Hexagonal SrCdGe from first principles

SrCdGe was derived from SrAlGe (P-6m2) by replacing Al by Cd.

Structure relaxed by PBEsol in a DFT program. Relaxed separately: the machine-learned potential PET-OMat-S.

Computing times, on virtual CPUs of a shared Intel Xeon (Granite Rapids) server
Method | k-points | One run
PBEsol | 11×11×9 | 16 s on 1 CPU
PET-OMat-S | n/a | under 1 s on 1 CPU
One run is the wall time to compute the 3-atom cell from scratch, at fixed geometry with those k-points, plus any analysis of its bands, orbitals and charges, which differs between methods.

The plasma energy is the unscreened one, from the bands' slopes on the Fermi surface, which was sampled on a fine grid of its own, and not on the k-mesh. It is not the plasmon's energy, which is shifted by transitions between bands. Among metals that have been measured, Drude fits to optical data mostly come within 10% of such values for simple and noble metals. They are up to about 40% lower for transition metals and their compounds, and lower still for strongly correlated ones. The mean over directions is a root mean square. The product ρλ of resistivity and mean free path follows from the Fermi surface alone, which was sampled on a fine grid of its own, and not on the k-mesh. It assumes one mean free path λ for all electrons, and gives neither ρ nor λ by itself. The smaller it is, the less resistivity a thin film's or wire's surfaces add. As a guide to real films it is rough: among metals that have been measured, fits to resistivity against thickness match it for some, and are larger for most, at times tenfold. The mean over directions is a harmonic one.

Method | Formation energy (eV/atom) | Volume per atom (Å³) | Drude plasma energy (mean over directions), in eV | Resistivity times mean free path, ρλ (mean over directions), in 10⁻¹⁶ Ω m²
PBEsol | −0.455 | 26.96 | 3.07 | 26.6
PET-OMat-S | −0.425 | 28.35 | n/a | n/a

It has no band gap in PBEsol.

At 0 K, PBEsol finds no imaginary vibration in a supercell of 81 atoms, though PET-OMat-S finds a vibration that is very soft or unstable.

The crystal is hexagonal (P-6m2). Its primitive cell in POSCAR format:
SrCdGe
1.0
4.5155 0 0
-2.2577 3.9105 0
0 0 4.5798
Cd Ge Sr
1 1 1
Direct
0.6667 0.3333 0.5
0.3333 0.6667 0.5
0 0 0